Relaxed structures: Ca3ZnCu2O6

One point defect at a time was put into Ca3ZnCu2O6: O vacancy (site 4 of 4); Zn-on-Cu antisite; H interstitial. The perfect cell has 24 atoms. Its lattice was held, and the atoms relaxed.

A neutral O vacancy (site 4 of 4) in Ca3ZnCu2O6 (P2/m), 24-atom cell, relaxed in PBE:
{"group": "C2/m", "cell": {"a": 10.079, "b": 7.849, "c": 8.427, "beta": 118.35}, "sites": [["Ca", "4g", 0, 0.2563, 0], ["Ca", "8j", 0.1754, 0.2338, 0.6685], ["Cu", "4i", 0.0711, 0.5, 0.3401], ["Cu", "4i", 0.0815, 0, 0.3385], ["O", "2c", 0, 0, 0.5], ["O", "4e", 0.25, 0.25, 0], ["O", "4i", 0.1639, 0.5, 0.1638], ["O", "4i", 0.1694, 0, 0.1821], ["O", "8j", 0.073, 0.2612, 0.3456], ["Zn", "4i", 0.2432, 0.5, 0.9866]]}

A neutral Zn-on-Cu antisite in Ca3ZnCu2O6 (P2/m), 24-atom cell, relaxed in PBE:
24
Lattice="-5.0396 3.9247 -0.0142 -5.0396 -3.9247 -0.0142 3.9807 0 7.428" pbc="T T T"
Ca -7.549 -1.94 -0.003
O -5.031 -1.947 0.003
Zn -5.049 0 0.011
Zn 0.002 0 0.004
Ca -7.549 1.94 -0.003
O -5.031 1.947 0.003
O -8.547 0 1.215
O -3.484 0 1.242
O -2.022 -1.967 2.474
Ca -4.535 -1.94 2.479
Cu -7.064 0 2.456
Cu -2.013 0 2.457
Ca -4.535 1.94 2.479
O -2.022 1.967 2.474
O -5.585 0 3.681
O -0.539 0 3.685
O -4.103 -1.932 4.933
Ca -1.575 -1.95 4.903
Cu -4.094 0 4.935
Zn 0.981 0 4.922
O -4.103 1.932 4.933
Ca -1.575 1.95 4.903
O -2.571 0 6.153
O 2.469 0 6.176

A neutral H interstitial in Ca3ZnCu2O6 (P2/m), 24-atom cell, relaxed in PBE:
25
Lattice="-5.0396 3.9247 -0.0142 -5.0396 -3.9247 -0.0142 3.9807 0 7.428" pbc="T T T"
Zn -4.952 3.846 0.058
O -3.547 -0.078 1.187
O -4.055 3.846 1.842
O -1.924 -2.054 2.305
O -1.924 1.897 2.305
Ca -4.479 -1.812 2.418
Cu -7.157 -0.078 2.437
Cu -2.036 -0.078 2.397
Ca -4.479 1.655 2.418
H 0.031 -0.078 3.049
O -5.55 -0.078 3.686
O -0.633 -0.078 3.854
O -3.955 -2.036 4.8
O -3.955 1.879 4.8
Ca -1.511 -2.157 4.852
Ca -1.511 2 4.852
Cu -4.037 -0.078 4.95
Cu 1.001 -0.078 4.998
O 2.491 -0.078 6.208
O -2.79 -0.078 6.444
O -0.844 -2.066 7.192
O -0.844 1.909 7.192
Zn -1.032 -0.078 7.278
Ca 1.538 1.789 7.336
Ca -3.502 1.979 7.322
